ZrNb2MoC4 (R-3m)

The starting structure is that of ZrNb3C4 (R-3m), with 1/3 of the Nb replaced by Mo in one ordered arrangement.

We optimised the atoms and lattice with plane-wave r2SCAN in VASP, keeping the symmetry. For comparison we relaxed it with PBEsol (VASP) and the machine-learned potential PET-OMAD-S.

Computing times, on virtual CPUs of a shared Intel Xeon server
Method | k-points | One run
r2SCAN (VASP) | 14×14×14 | not given
PBEsol (VASP) | 14×14×14 | not given
TASK (VASP) | 14×14×14 | not given
PET-OMAD-S | n/a | under 1 s on 1 CPU
PBEsol+DMFT (w2dynamics) | 12×12×12 | 32 min on 8 CPUs
One run is the wall time to compute the 8-atom cell from scratch, at fixed geometry with those k-points, plus any analysis of its bands, orbitals and charges, which differs between methods. DMFT's k-points and times are for primitive cells, which can have fewer atoms, and one run covers its bands and all the iterations of its loop.

A machine-learned potential finds that this structure, once disturbed, distorts and gains at least 6 meV per atom. The formation energy's elemental references include diamond-cubic C. The density of states is a broadened average over interpolated bands, and can be 20% or more from the value at the Fermi level itself.

The crystal is trigonal (R-3m). Its primitive cell in extended XYZ format, in Å:
8
Lattice="1.5943 2.7613 0 -1.5943 2.7613 0 0 -1.8409 10.3778" pbc="T T T"
C 0 1.841 1.411
C 0 0 3.962
C 0 1.841 8.967
C 0 3.682 6.416
Zr 0 0 0
Nb 0 0 7.69
Nb 0 3.682 2.687
Mo 0 1.841 5.189

At 0 K, PET-OMAD-S finds it unstable, with imaginary vibration in a supercell of 32 atoms (down to 137i cm⁻¹).

Formation energy (eV/atom): r2SCAN gives −0.598, PBEsol gives −0.541, PET-OMAD-S gives −0.547
Volume per atom (Å³): r2SCAN gives 11.42, PBEsol gives 11.16, PET-OMAD-S gives 11.17
Bulk modulus (GPa): PET-OMAD-S gives 270
Density of states at E_F (states/eV per atom): r2SCAN gives 0.35, PBEsol gives 0.36

It has no band gap in r2SCAN, and the states at the Fermi level are mainly Nb d and Mo d. Dynamical mean-field theory (PBEsol+DMFT in w2dynamics; U = 3.2 eV and J = 0.53 eV on Mo d; U = 3 eV and J = 0.48 eV on Nb d) describes the paramagnet at 600 K. Such results depend on U and J. The paramagnet is a Fermi liquid. It has a mass enhancement of 1.1 and no large unscreened d moment.